Crystal record: NaLiTaNbS6 (R3)

This crystal was built from Li2TaNbO6 (R3; itself made from LiNbO3 by substitution) by replacing O by S, then replacing 50% of the Li by Na in an ordered pattern.

GPAW relaxed the cell in PBEsol, with GPAW's PBE PAW data sets, plane waves to 450 eV, Gaussian smearing of 0.02 eV. That geometry also served for the hybrid HSE06 (VASP) and SCAN (VASP). A copy was also relaxed with the machine-learned potential PET-OMat-S.

Computing times, on virtual CPUs of a shared server
Method | k-points | One run
PBEsol (GPAW) | 5×5×5 | 1.8 min on 2 CPUs
SCAN (VASP) | 5×5×5 | not given
HSE06 (VASP) | 3×3×3 | not given
PET-OMat-S | n/a | under 1 s on 1 CPU
One run is the wall time to compute the 10-atom cell from scratch, at fixed geometry with those k-points, plus any analysis of its bands, orbitals and charges, which differs between methods.

The HSE06 k-mesh misses a band edge, which was reached by a step of 0.20 eV along the PBEsol bands. The formation energy's elemental references include the S8 molecule.

The crystal is trigonal, R3 (No. 146, hexagonal axes), with a = 6.295 Å, c = 18.039 Å. Its sites are Na 3a (0, 0, 0.3612); Li 3a (0, 0, 0.6471); S 9b (0.3231, 0.0205, 0.2436), 9b (0.3464, 0.2729, 0.0858); Nb 3a (0, 0, 0.8495); Ta 3a (0, 0, 0.1539). Na has 6 S at 2.73 to 2.90 Å; Li has 6 S at 2.59 to 2.66 Å; Ta has 6 S at 2.34 to 2.55 Å.

At 0 K, PET-OMat-S finds no imaginary vibration in a supercell of 80 atoms. Its PBEsol energy of mixing from Li2TaNbS6 and Na2TaNbS6 in the R3 structure is +9 meV/atom.

Property | Method and value
Band gap (eV) | PBEsol gives 1.18, HSE06 gives 1.98, SCAN gives 1.48
Formation energy (eV/atom) | PBEsol gives −1.036, PET-OMat-S gives −1.000
Volume per atom (Å³) | PBEsol gives 20.63, PET-OMat-S gives 21.70
Bulk modulus (GPa) | PET-OMat-S gives 36

In PBEsol the gap is indirect; the valence edge is mainly S p; the conduction edge is mainly Nb d and Ta d.